Relaxed structures: Zr2Pd9Cu

In Zr2Pd9Cu, one Zr atom in 4 was replaced by Ti, Y or Hf. All runs used one cell of 24 atoms, in which the atoms and the lattice relaxed.

Zr2Pd9Cu (P4/mmm), relaxed in r2SCAN:
{"group": "P4/mmm", "cell": {"a": 3.977, "c": 11.716}, "sites": [["Cu", "1a", 0, 0, 0], ["Pd", "1c", 0.5, 0.5, 0], ["Pd", "2e", 0, 0.5, 0.5], ["Pd", "2h", 0.5, 0.5, 0.3319], ["Pd", "4i", 0, 0.5, 0.1618], ["Zr", "2g", 0, 0, 0.324]]}

Zr2Pd9Cu (P4/mmm), relaxed in PBEsol:
{"group": "P4/mmm", "cell": {"a": 3.945, "c": 11.628}, "sites": [["Cu", "1a", 0, 0, 0], ["Pd", "1c", 0.5, 0.5, 0], ["Pd", "2e", 0, 0.5, 0.5], ["Pd", "2h", 0.5, 0.5, 0.3315], ["Pd", "4i", 0, 0.5, 0.1612], ["Zr", "2g", 0, 0, 0.3244]]}

Zr2Pd9Cu (P4/mmm), relaxed in r2SCAN+D3(BJ)-ATM:
{"group": "P4/mmm", "cell": {"a": 3.967, "c": 11.682}, "sites": [["Cu", "1a", 0, 0, 0], ["Pd", "1c", 0.5, 0.5, 0], ["Pd", "2e", 0, 0.5, 0.5], ["Pd", "2h", 0.5, 0.5, 0.3318], ["Pd", "4i", 0, 0.5, 0.1616], ["Zr", "2g", 0, 0, 0.324]]}

Zr2Pd9Cu (P4/mmm), relaxed in HSE06:
{"group": "P4/mmm", "cell": {"a": 3.972, "c": 11.773}, "sites": [["Cu", "1a", 0, 0, 0], ["Pd", "1c", 0.5, 0.5, 0], ["Pd", "2e", 0, 0.5, 0.5], ["Pd", "2h", 0.5, 0.5, 0.3334], ["Pd", "4i", 0, 0.5, 0.1648], ["Zr", "2g", 0, 0, 0.3242]]}

Ti substituting for Zr in Zr2Pd9Cu (P4/mmm), 1 in 4, relaxed in r2SCAN:
{"group": "I4mm", "cell": {"a": 5.597, "c": 23.346}, "sites": [["Cu", "2a", 0, 0, 0], ["Cu", "2a", 0, 0, 0.5019], ["Pd", "4b", 0, 0.5, 0.0008], ["Pd", "4b", 0, 0.5, 0.1659], ["Pd", "4b", 0, 0.5, 0.3334], ["Pd", "8c", 0.2464, 0.2464, 0.0826], ["Pd", "8c", 0.2473, 0.2473, 0.2485], ["Pd", "8c", 0.2499, 0.2499, 0.4192], ["Ti", "2a", 0, 0, 0.1602], ["Zr", "2a", 0, 0, 0.3376], ["Zr", "2a", 0, 0, 0.6624], ["Zr", "2a", 0, 0, 0.8365]]}

Ti substituting for Zr in Zr2Pd9Cu (P4/mmm), 1 in 4, relaxed in PBEsol:
{"group": "I4mm", "cell": {"a": 5.554, "c": 23.172}, "sites": [["Cu", "2a", 0, 0, 0], ["Cu", "2a", 0, 0, 0.5018], ["Pd", "4b", 0, 0.5, 0.0008], ["Pd", "4b", 0, 0.5, 0.1657], ["Pd", "4b", 0, 0.5, 0.3336], ["Pd", "8c", 0.2466, 0.2466, 0.0823], ["Pd", "8c", 0.2475, 0.2475, 0.2485], ["Pd", "8c", 0.2499, 0.2499, 0.4195], ["Ti", "2a", 0, 0, 0.1607], ["Zr", "2a", 0, 0, 0.3373], ["Zr", "2a", 0, 0, 0.6625], ["Zr", "2a", 0, 0, 0.8364]]}

Ti substituting for Zr in Zr2Pd9Cu (P4/mmm), 1 in 4, relaxed in r2SCAN+D3(BJ)-ATM:
{"group": "I4mm", "cell": {"a": 5.583, "c": 23.279}, "sites": [["Cu", "2a", 0, 0, 0], ["Cu", "2a", 0, 0, 0.5019], ["Pd", "4b", 0, 0.5, 0.0008], ["Pd", "4b", 0, 0.5, 0.1658], ["Pd", "4b", 0, 0.5, 0.3334], ["Pd", "8c", 0.2465, 0.2465, 0.0825], ["Pd", "8c", 0.2473, 0.2473, 0.2485], ["Pd", "8c", 0.2499, 0.2499, 0.4193], ["Ti", "2a", 0, 0, 0.1603], ["Zr", "2a", 0, 0, 0.3375], ["Zr", "2a", 0, 0, 0.6624], ["Zr", "2a", 0, 0, 0.8365]]}

Ti substituting for Zr in Zr2Pd9Cu (P4/mmm), 1 in 4, relaxed in HSE06:
{"group": "I4mm", "cell": {"a": 5.589, "c": 23.477}, "sites": [["Cu", "2a", 0, 0, 0.0001], ["Cu", "2a", 0, 0, 0.5016], ["Pd", "4b", 0, 0.5, 0.0008], ["Pd", "4b", 0, 0.5, 0.1667], ["Pd", "4b", 0, 0.5, 0.3327], ["Pd", "8c", 0.2465, 0.2465, 0.0841], ["Pd", "8c", 0.2474, 0.2474, 0.2487], ["Pd", "8c", 0.25, 0.25, 0.4177], ["Ti", "2a", 0, 0, 0.1593], ["Zr", "2a", 0, 0, 0.3375], ["Zr", "2a", 0, 0, 0.663], ["Zr", "2a", 0, 0, 0.8363]]}

Y substituting for Zr in Zr2Pd9Cu (P4/mmm), 1 in 4, relaxed in r2SCAN:
{"group": "I4mm", "cell": {"a": 5.644, "c": 23.531}, "sites": [["Cu", "2a", 0, 0, 0.0003], ["Cu", "2a", 0, 0, 0.4986], ["Pd", "4b", 0, 0.5, 0.1661], ["Pd", "4b", 0, 0.5, 0.335], ["Pd", "4b", 0, 0.5, 0.4991], ["Pd", "8c", 0.2458, 0.2458, 0.5788], ["Pd", "8c", 0.2469, 0.2469, 0.7519], ["Pd", "8c", 0.2497, 0.2497, 0.9192], ["Y", "2a", 0, 0, 0.1633], ["Zr", "2a", 0, 0, 0.3381], ["Zr", "2a", 0, 0, 0.6619], ["Zr", "2a", 0, 0, 0.8379]]}

Y substituting for Zr in Zr2Pd9Cu (P4/mmm), 1 in 4, relaxed in PBEsol:
{"group": "I4mm", "cell": {"a": 5.601, "c": 23.325}, "sites": [["Cu", "2a", 0, 0, 0.0003], ["Cu", "2a", 0, 0, 0.4987], ["Pd", "4b", 0, 0.5, 0.1658], ["Pd", "4b", 0, 0.5, 0.3352], ["Pd", "4b", 0, 0.5, 0.4992], ["Pd", "8c", 0.2461, 0.2461, 0.5785], ["Pd", "8c", 0.2472, 0.2472, 0.7518], ["Pd", "8c", 0.2497, 0.2497, 0.9195], ["Y", "2a", 0, 0, 0.1634], ["Zr", "2a", 0, 0, 0.3378], ["Zr", "2a", 0, 0, 0.6622], ["Zr", "2a", 0, 0, 0.8377]]}

Y substituting for Zr in Zr2Pd9Cu (P4/mmm), 1 in 4, relaxed in r2SCAN+D3(BJ)-ATM:
{"group": "I4mm", "cell": {"a": 5.629, "c": 23.458}, "sites": [["Cu", "2a", 0, 0, 0.0003], ["Cu", "2a", 0, 0, 0.4987], ["Pd", "4b", 0, 0.5, 0.166], ["Pd", "4b", 0, 0.5, 0.3351], ["Pd", "4b", 0, 0.5, 0.4992], ["Pd", "8c", 0.2459, 0.2459, 0.5787], ["Pd", "8c", 0.247, 0.247, 0.7519], ["Pd", "8c", 0.2497, 0.2497, 0.9193], ["Y", "2a", 0, 0, 0.1633], ["Zr", "2a", 0, 0, 0.3381], ["Zr", "2a", 0, 0, 0.6619], ["Zr", "2a", 0, 0, 0.8379]]}

Y substituting for Zr in Zr2Pd9Cu (P4/mmm), 1 in 4, relaxed in HSE06:
{"group": "I4mm", "cell": {"a": 5.638, "c": 23.687}, "sites": [["Cu", "2a", 0, 0, 0.0002], ["Cu", "2a", 0, 0, 0.4988], ["Pd", "4b", 0, 0.5, 0.167], ["Pd", "4b", 0, 0.5, 0.3342], ["Pd", "4b", 0, 0.5, 0.499], ["Pd", "8c", 0.2456, 0.2456, 0.5803], ["Pd", "8c", 0.2467, 0.2467, 0.752], ["Pd", "8c", 0.2499, 0.2499, 0.9175], ["Y", "2a", 0, 0, 0.1636], ["Zr", "2a", 0, 0, 0.3382], ["Zr", "2a", 0, 0, 0.6613], ["Zr", "2a", 0, 0, 0.8379]]}

Hf substituting for Zr in Zr2Pd9Cu (P4/mmm), 1 in 4, relaxed in r2SCAN:
{"group": "I4mm", "cell": {"a": 5.618, "c": 23.431}, "sites": [["Cu", "2a", 0, 0, 0.5004], ["Cu", "2a", 0, 0, 0.9999], ["Hf", "2a", 0, 0, 0.1623], ["Pd", "4b", 0, 0.5, 0.0001], ["Pd", "4b", 0, 0.5, 0.166], ["Pd", "4b", 0, 0.5, 0.3339], ["Pd", "8c", 0.2493, 0.2493, 0.0812], ["Pd", "8c", 0.2495, 0.2495, 0.2497], ["Pd", "8c", 0.2498, 0.2498, 0.4191], ["Zr", "2a", 0, 0, 0.3379], ["Zr", "2a", 0, 0, 0.6618], ["Zr", "2a", 0, 0, 0.8378]]}

Hf substituting for Zr in Zr2Pd9Cu (P4/mmm), 1 in 4, relaxed in PBEsol:
{"group": "I4mm", "cell": {"a": 5.575, "c": 23.256}, "sites": [["Cu", "2a", 0, 0, 0.5003], ["Cu", "2a", 0, 0, 0.9999], ["Hf", "2a", 0, 0, 0.1625], ["Pd", "4b", 0, 0.5, 0.0001], ["Pd", "4b", 0, 0.5, 0.1657], ["Pd", "4b", 0, 0.5, 0.3342], ["Pd", "8c", 0.2494, 0.2494, 0.0808], ["Pd", "8c", 0.2496, 0.2496, 0.2498], ["Pd", "8c", 0.2498, 0.2498, 0.4194], ["Zr", "2a", 0, 0, 0.3377], ["Zr", "2a", 0, 0, 0.662], ["Zr", "2a", 0, 0, 0.8377]]}

Hf substituting for Zr in Zr2Pd9Cu (P4/mmm), 1 in 4, relaxed in r2SCAN+D3(BJ)-ATM:
{"group": "I4mm", "cell": {"a": 5.604, "c": 23.362}, "sites": [["Cu", "2a", 0, 0, 0.5004], ["Cu", "2a", 0, 0, 0.9999], ["Hf", "2a", 0, 0, 0.1623], ["Pd", "4b", 0, 0.5, 0.0001], ["Pd", "4b", 0, 0.5, 0.1659], ["Pd", "4b", 0, 0.5, 0.334], ["Pd", "8c", 0.2493, 0.2493, 0.0811], ["Pd", "8c", 0.2495, 0.2495, 0.2497], ["Pd", "8c", 0.2498, 0.2498, 0.4192], ["Zr", "2a", 0, 0, 0.3378], ["Zr", "2a", 0, 0, 0.6618], ["Zr", "2a", 0, 0, 0.8378]]}

Hf substituting for Zr in Zr2Pd9Cu (P4/mmm), 1 in 4, relaxed in HSE06:
{"group": "I4mm", "cell": {"a": 5.614, "c": 23.55}, "sites": [["Cu", "2a", 0, 0, 0.5004], ["Cu", "2a", 0, 0, 0.9999], ["Hf", "2a", 0, 0, 0.1625], ["Pd", "4b", 0, 0.5, 0.1667], ["Pd", "4b", 0, 0.5, 0.3333], ["Pd", "4b", 0, 0.5, 0.5], ["Pd", "8c", 0.2496, 0.2496, 0.0826], ["Pd", "8c", 0.2497, 0.2497, 0.2498], ["Pd", "8c", 0.2498, 0.2498, 0.4176], ["Zr", "2a", 0, 0, 0.3377], ["Zr", "2a", 0, 0, 0.6618], ["Zr", "2a", 0, 0, 0.8377]]}
